Ag5CoSn2 (Pmm2)

This crystal was modelled from Ag5NiSn2 (Pmm2; itself made from Ag3Sn by substitution) by replacing Ni by Co.

VASP relaxed the cell in LDA, with PBE PAW potentials (Co, Ag, Sn_d), a 450 eV cutoff, Gaussian smearing of 0.1 eV. A copy was also relaxed with the machine-learned potential MACE-MPA-0.

Computing times, on virtual CPUs of a shared server
Method | k-points | One run
LDA (VASP) | 8×7×7 | 2.8 min on 1 CPU
r2SCAN+rVV10 (VASP) | 8×7×7 | 13 min on 2 CPUs
MACE-MPA-0 | n/a | under 1 s on 1 CPU
One run is the wall time to compute the 8-atom cell from scratch, at fixed geometry with those k-points, plus any analysis of its bands, orbitals and charges, which differs between methods.

The density of states is a broadened average over interpolated bands, and can be 20% or more from the value at the Fermi level itself. The properties listed below are for a state with no moment on Co.

Method | Formation energy (eV/atom) | Volume per atom (Å³) | Bulk modulus (GPa) | Density of states at E_F (states/eV per atom)
LDA | 0.081 | 16.56 | n/a | 0.55
MACE-MPA-0 | 0.100 | 18.38 | 75 | n/a

It has no band gap in LDA. Local-orbital vdW-DF in the program SIESTA disagrees on the volume per atom, giving 19.73 Å³.

At 0 K, MACE-MPA-0 finds it unstable, with imaginary vibration in a supercell of 64 atoms (down to 37i cm⁻¹). In LDA it is unstable against its elements.

data_Ag5CoSn2
_symmetry_space_group_name_H-M 'Pmm2'
_symmetry_Int_Tables_number 25
_cell_length_a 4.557
_cell_length_b 5.603
_cell_length_c 5.189
_cell_angle_alpha 90
_cell_angle_beta 90
_cell_angle_gamma 90
loop_
_atom_site_label
_atom_site_fract_x
_atom_site_fract_y
_atom_site_fract_z
Co1 0 0.5 0.3701
Ag1 0.5 0 0.671
Ag2 0 0.2571 0.8487
Ag3 0.5 0.2545 0.1519
Sn1 0 0 0.3338
Sn2 0.5 0.5 0.6239